Relaxed structures: CuIn2

One point defect at a time was put into CuIn2: Cu vacancy; Cu-on-In antisite (10-fold site). The perfect cell has 24 atoms. Its lattice was held, and the atoms relaxed.

A neutral Cu vacancy in CuIn2 (I41/acd), 24-atom cell, relaxed in r2SCAN:
23
Lattice="0 -6.3481 0 -6.3481 0 0 3.174 -3.174 -12.0264" pbc="T T T"
Cu 0 -6.348 -10.681
Cu -3.174 -3.174 -10.589
In -1.571 -7.921 -9.027
In 1.579 -7.927 -9.018
In -1.579 -4.769 -9.018
In 1.571 -4.775 -9.027
Cu -3.174 -6.348 -7.384
Cu 0 -3.174 -7.385
In -1.079 -7.426 -6.013
In 1.079 -5.27 -6.013
In -2.104 -4.243 -5.996
In -4.244 -2.105 -5.996
Cu -3.174 -6.348 -4.624
Cu 0 -3.174 -4.623
In -4.779 -4.779 -2.992
In -1.57 -4.778 -2.998
In -4.778 -1.57 -2.998
In -1.569 -1.569 -2.992
Cu -3.174 -3.174 -1.361
In -2.011 -5.28 -0.043
In -5.276 -4.33 -0.034
In -1.072 -2.018 -0.034
In -4.337 -1.068 -0.043

A neutral Cu vacancy in CuIn2 (I41/acd), 24-atom cell, relaxed in PBEsol:
23
Lattice="0 -6.3124 0 -6.3124 0 0 3.1562 -3.1562 -11.9113" pbc="T T T"
Cu 0 -6.312 -10.589
Cu -3.156 -3.156 -10.49
In -1.561 -7.897 -8.942
In 1.571 -7.861 -8.932
In -1.571 -4.764 -8.932
In 1.561 -4.728 -8.942
Cu -3.156 -6.312 -7.306
Cu 0 -3.156 -7.307
In -1.057 -7.369 -5.955
In 1.057 -5.256 -5.955
In -2.105 -4.207 -5.934
In -4.208 -2.105 -5.934
Cu -3.156 -6.312 -4.585
Cu 0 -3.156 -4.585
In -1.509 -4.777 -2.958
In -4.701 -4.725 -2.975
In -1.611 -1.587 -2.975
In -4.803 -1.535 -2.958
Cu -3.156 -3.156 -1.336
In -2.017 -5.273 -0.042
In -5.269 -4.291 -0.042
In -1.043 -2.022 -0.042
In -4.295 -1.04 -0.042

A neutral Cu-on-In antisite (10-fold site) in CuIn2 (I41/acd), 24-atom cell, relaxed in r2SCAN:
24
Lattice="0 -6.3481 0 -6.3481 0 0 3.174 -3.174 -12.0264" pbc="T T T"
In 1.098 -8.424 -12.003
Cu -0.011 -6.325 -10.666
Cu -3.153 -3.182 -10.663
In -1.573 -4.742 -9.079
In 1.601 -7.954 -8.96
In -1.578 -7.923 -9.021
In 1.596 -4.773 -9.019
Cu -3.185 -6.372 -7.374
Cu 0.021 -3.166 -7.377
In -1.091 -7.434 -5.995
In 1.078 -5.26 -5.998
In -2.076 -4.272 -6.036
In -4.285 -2.074 -5.78
Cu -3.195 -6.331 -4.592
Cu -0.017 -3.153 -4.574
In -4.771 -4.761 -3.007
In -1.594 -4.761 -3.007
Cu -4.646 -1.587 -3.007
In -1.626 -1.587 -3.007
Cu -0.017 -6.369 -1.439
Cu -3.195 -3.191 -1.421
In -4.285 -1.1 -0.233
In -5.27 -4.262 -0.016
In -1.091 -2.089 -0.018

A neutral Cu-on-In antisite (10-fold site) in CuIn2 (I41/acd), 24-atom cell, relaxed in PBEsol:
24
Lattice="0 -6.3124 0 -6.3124 0 0 3.1562 -3.1562 -11.9113" pbc="T T T"
In 1.073 -8.41 -11.89
Cu -0.007 -6.294 -10.573
Cu -3.13 -3.172 -10.57
In -1.563 -4.741 -8.99
In -1.569 -7.903 -8.933
In 1.593 -7.884 -8.877
In 1.587 -4.722 -8.934
Cu -3.163 -6.331 -7.294
Cu 0.026 -3.14 -7.297
In -2.083 -4.215 -5.977
In -1.064 -7.365 -5.936
In 1.057 -5.236 -5.941
In -4.24 -2.073 -5.721
Cu -3.177 -6.287 -4.556
Cu -0.012 -3.121 -4.525
In -4.731 -4.734 -2.978
In -1.566 -4.734 -2.978
Cu -4.665 -1.578 -2.978
In -1.647 -1.578 -2.978
Cu -0.012 -6.347 -1.431
Cu -3.177 -3.182 -1.4
In -4.24 -1.083 -0.235
In -5.256 -4.233 -0.015
In -1.064 -2.103 -0.02
